Relaxed structures: HfMoN2

Biaxial strain was applied to HfMoN2 in the (0001) plane. Positive strain is tensile. The atoms and the rest of the lattice relaxed, so that the only stress is the imposed one.

HfMoN2 (P3m1), -0.8% biaxial strain in the (0001) plane, relaxed in PBEsol (VASP):
{"group": "P3m1", "cell": {"a": 2.915, "c": 17.241}, "sites": [["Hf", "1a", 0, 0, 0.0032], ["Hf", "1a", 0, 0, 0.4982], ["Hf", "1a", 0, 0, 0.8323], ["Mo", "1a", 0, 0, 0.1698], ["Mo", "1a", 0, 0, 0.3309], ["Mo", "1a", 0, 0, 0.6655], ["N", "1b", "1/3", "2/3", 0.2503], ["N", "1b", "1/3", "2/3", 0.5843], ["N", "1b", "1/3", "2/3", 0.9177], ["N", "1c", "2/3", "1/3", 0.0893], ["N", "1c", "2/3", "1/3", 0.412], ["N", "1c", "2/3", "1/3", 0.7465]]}

HfMoN2 (P3m1), -1.6% biaxial strain in the (0001) plane, relaxed in PBEsol (VASP):
{"group": "P3m1", "cell": {"a": 2.891, "c": 17.314}, "sites": [["Hf", "1a", 0, 0, 0.003], ["Hf", "1a", 0, 0, 0.4982], ["Hf", "1a", 0, 0, 0.8324], ["Mo", "1a", 0, 0, 0.1697], ["Mo", "1a", 0, 0, 0.3311], ["Mo", "1a", 0, 0, 0.6655], ["N", "1b", "1/3", "2/3", 0.2504], ["N", "1b", "1/3", "2/3", 0.5845], ["N", "1b", "1/3", "2/3", 0.9176], ["N", "1c", "2/3", "1/3", 0.0895], ["N", "1c", "2/3", "1/3", 0.4118], ["N", "1c", "2/3", "1/3", 0.7463]]}

HfMoN2 (P3m1), -2.4% biaxial strain in the (0001) plane, relaxed in PBEsol (VASP):
{"group": "P3m1", "cell": {"a": 2.868, "c": 17.388}, "sites": [["Hf", "1a", 0, 0, 0.0029], ["Hf", "1a", 0, 0, 0.4983], ["Hf", "1a", 0, 0, 0.8324], ["Mo", "1a", 0, 0, 0.1696], ["Mo", "1a", 0, 0, 0.3312], ["Mo", "1a", 0, 0, 0.6655], ["N", "1b", "1/3", "2/3", 0.2504], ["N", "1b", "1/3", "2/3", 0.5847], ["N", "1b", "1/3", "2/3", 0.9176], ["N", "1c", "2/3", "1/3", 0.0898], ["N", "1c", "2/3", "1/3", 0.4116], ["N", "1c", "2/3", "1/3", 0.746]]}

HfMoN2 (P3m1), -2.4% biaxial strain in the (0001) plane, other dimensions held, relaxed in PBEsol (VASP):
{"group": "P3m1", "cell": {"a": 2.868, "c": 17.167}, "sites": [["Hf", "1a", 0, 0, 0.003], ["Hf", "1a", 0, 0, 0.4982], ["Hf", "1a", 0, 0, 0.8324], ["Mo", "1a", 0, 0, 0.1697], ["Mo", "1a", 0, 0, 0.3311], ["Mo", "1a", 0, 0, 0.6655], ["N", "1b", "1/3", "2/3", 0.2504], ["N", "1b", "1/3", "2/3", 0.5845], ["N", "1b", "1/3", "2/3", 0.9176], ["N", "1c", "2/3", "1/3", 0.0895], ["N", "1c", "2/3", "1/3", 0.4118], ["N", "1c", "2/3", "1/3", 0.7463]]}
